Computed properties of NaScHgCd (P4mm)

The starting structure is that of CaHg (Pm-3m), with half of the Hg replaced by Cd and Ca replaced by equal parts of Na and Sc in one ordered arrangement.

We optimised the atoms and lattice with plane-wave PBEsol in GPAW, keeping the symmetry. For comparison we relaxed it with the machine-learned potential PET-OMat-S.

Computing times, on virtual CPUs of a shared server
Method | k-points | One run
PBEsol (GPAW) | 10×10×5 | 2.4 min on 2 CPUs
PET-OMat-S | n/a | under 1 s on 1 CPU
One run is the wall time to compute the 4-atom cell from scratch, at fixed geometry with those k-points, plus any analysis of its bands, orbitals and charges, which differs between methods.

The density of states is a broadened average over interpolated bands, and can be 20% or more from the value at the Fermi level itself. The Fermi velocity is from interpolated bands, which at times puts it 10 to 20% too low.

The crystal is tetragonal (P4mm). Its primitive cell in fractional coordinates:
a, b, c = 3.474, 3.474, 7.467 Å; α, β, γ = 90°, 90°, 90°
Na 0 0 0.5036
Sc 0 0 0.9938
Cd 0.5 0.5 0.2267
Hg 0.5 0.5 0.7759

Property | PBEsol | PET-OMat-S
Formation energy (eV/atom) | −0.241 | −0.223
Volume per atom (Å³) | 22.52 | 23.97
Bulk modulus (GPa) | n/a | 29
Density of states at E_F (states/eV per atom) | 0.74 | n/a
Shear modulus (GPa) | n/a | 13
Debye temperature from elasticity (K) | n/a | 163
Highest phonon at Γ (cm⁻¹) | 176 | 156
Mean Fermi velocity (10⁵ m/s) | 3.9 | n/a

It has no band gap in PBEsol, and the states at the Fermi level are mainly Sc d.

At 0 K, PBEsol finds no imaginary vibration at the zone centre.